Magnetic moments of GdNi4B4 (P42/nmc)

The starting structure is that of TmIr4B4 (P42/nmc), with Tm replaced by Gd, and Ir replaced by Ni.

VASP relaxed the atoms and the lattice in PBE+U, with PBE PAW potentials (B, Ni_pv, Gd), a 520 eV cutoff, Gaussian smearing of 0.1 eV, U = 6 eV on Gd f and 5×5×4 k-points along the computed cell's own vectors. The spins are collinear and spin–orbit coupling is left out, so no moment has an orbital part. An atom's moment is the part within a sphere round it, so the atoms' moments needn't add up to the cell's. In a test, a search of spin orders like the one below ended with antiparallel spins for three in four known antiferromagnets, and with parallel ones for seven in eight ferromagnets.

Computing times, on virtual CPUs of a shared Intel Xeon server
Method | k-points | Work | Runs | Total CPU time
PBE+U (VASP) | 5×5×4 | 1 cell of 18 atoms, relaxed | 5 | 1.7 h
A total includes any relaxation, mostly from another method's geometry, and further runs for band edges, spin states, other properties or references, whose cells and meshes can differ.

The PBE+U formation energy is against the pure elements, each relaxed by the same method, and has no fitted corrections. In a test on known compounds, such values lay typically 0.05 eV per atom from measured enthalpies, and over 0.18 in one case of ten. It doesn't show whether the crystal is stable against other compounds.

The crystal is tetragonal (P42/nmc). Its 18-atom cell in JSON:
{"lattice_angstrom": [[5.0612, 0.0, 0.0], [0.0, 5.0612, 0.0], [0.0, 0.0, 7.0665]], "species": ["B", "B", "B", "B", "B", "B", "B", "B", "Ni", "Ni", "Ni", "Ni", "Ni", "Ni", "Ni", "Ni", "Gd", "Gd"], "fractional": [[0.8295, 0.5, 0.1609], [0.1705, 0.5, 0.1609], [0.0, 0.3295, 0.6609], [0.0, 0.6705, 0.6609], [0.6705, 0.0, 0.3391], [0.3295, 0.0, 0.3391], [0.5, 0.1705, 0.8391], [0.5, 0.8295, 0.8391], [0.2502, 0.5, 0.8662], [0.7498, 0.5, 0.8662], [0.0, 0.7502, 0.3662], [0.0, 0.2498, 0.3662], [0.2498, 0.0, 0.6338], [0.7502, 0.0, 0.6338], [0.5, 0.7498, 0.1338], [0.5, 0.2502, 0.1338], [0.0, 0.0, 0.0], [0.5, 0.5, 0.5]]}

Spin moments in μB, in the same order of atoms:
PBE+U: 0.00 0.00 0.00 0.00 0.00 0.00 0.00 0.00 0.02 0.02 0.02 0.02 0.02 0.02 0.02 0.02 6.88 6.88

Property | Method and value
Net spin moment of the 18-atom cell | PBE+U gives 14.41 μB
Formation energy | PBE+U gives −0.407 eV/atom
Volume | PBE+U gives 10.06 Å³ per atom

In PBE+U the state given has parallel spins, and no gap or one of under 0.1 eV. Its spins started with sizes of 1.5 μB on Ni and 7 μB on Gd. The crystal was first relaxed from a start with the spin of Gd opposed to those of the 3d metals, and two other patterns of signs were then tried at that geometry. The first state is the one given. The nearest other had antiparallel spins that cancel, and lay within 1 meV per atom of Gd of it, above or below. So small a difference leaves the true order open. The relaxation kept the symmetry of the atoms and their starting spins. Any distortions of under 0.02 Å were then averaged out.